Relaxed structures: TaNbN2

The amount of Sb in strained TaNbN2 was varied, by putting it in place of one Ta atom in cells of 32 and 16 atoms. In each cell the atoms and the lattice normal to the strained plane relaxed.

TaNbN2 (Pmm2), under -1% of biaxial strain in the (010) plane ({11-20} on the underlying hexagonal axes), relaxed in PBE (VASP):
{"group": "Pmm2", "cell": {"a": 2.862, "b": 2.974, "c": 5.069}, "sites": [["N", "1a", 0, 0, 0.3364], ["N", "1b", 0, 0.5, 0.8296], ["Nb", "1d", 0.5, 0.5, 0.1678], ["Ta", "1c", 0.5, 0, 0.6662]]}

Sb substituting for Ta in TaNbN2 (Pmm2), under -1% of biaxial strain in the (010) plane ({11-20} on the underlying hexagonal axes), 12.5% Sb, relaxed in PBE (VASP):
{"group": "Fmm2", "cell": {"a": 11.448, "b": 11.975, "c": 10.137}, "sites": [["N", "8d", 0.1238, 0, 0.7926], ["N", "8d", 0.1354, 0, 0.2843], ["N", "16e", 0.1235, 0.1253, 0.0399], ["N", "16e", 0.1236, 0.2495, 0.7931], ["N", "16e", 0.1345, 0.132, 0.5445], ["Nb", "8c", 0, 0.1248, 0.7079], ["Nb", "8c", 0, 0.1248, 0.21], ["Nb", "16e", 0.2498, 0.1258, 0.2086], ["Sb", "4a", 0, 0, 0.4572], ["Ta", "4a", 0, 0, 0.958], ["Ta", "8b", 0.25, 0.25, 0.4591], ["Ta", "8c", 0, 0.2496, 0.9579], ["Ta", "8d", 0.2481, 0, 0.9581]]}

Sb substituting for Ta in TaNbN2 (Pmm2), under -1% of biaxial strain in the (010) plane ({11-20} on the underlying hexagonal axes), 25% Sb, relaxed in PBE (VASP):
{"group": "Fmm2", "cell": {"a": 6.035, "b": 11.448, "c": 10.137}, "sites": [["N", "8c", 0, 0.123, 0.7931], ["N", "8c", 0, 0.133, 0.2848], ["N", "16e", 0.2364, 0.133, 0.0439], ["Nb", "8b", 0.25, 0.25, 0.208], ["Nb", "8d", 0.2486, 0, 0.2093], ["Sb", "4a", 0, 0, 0.4572], ["Ta", "4a", 0, 0, 0.9586], ["Ta", "8c", 0, 0.2499, 0.9591]]}
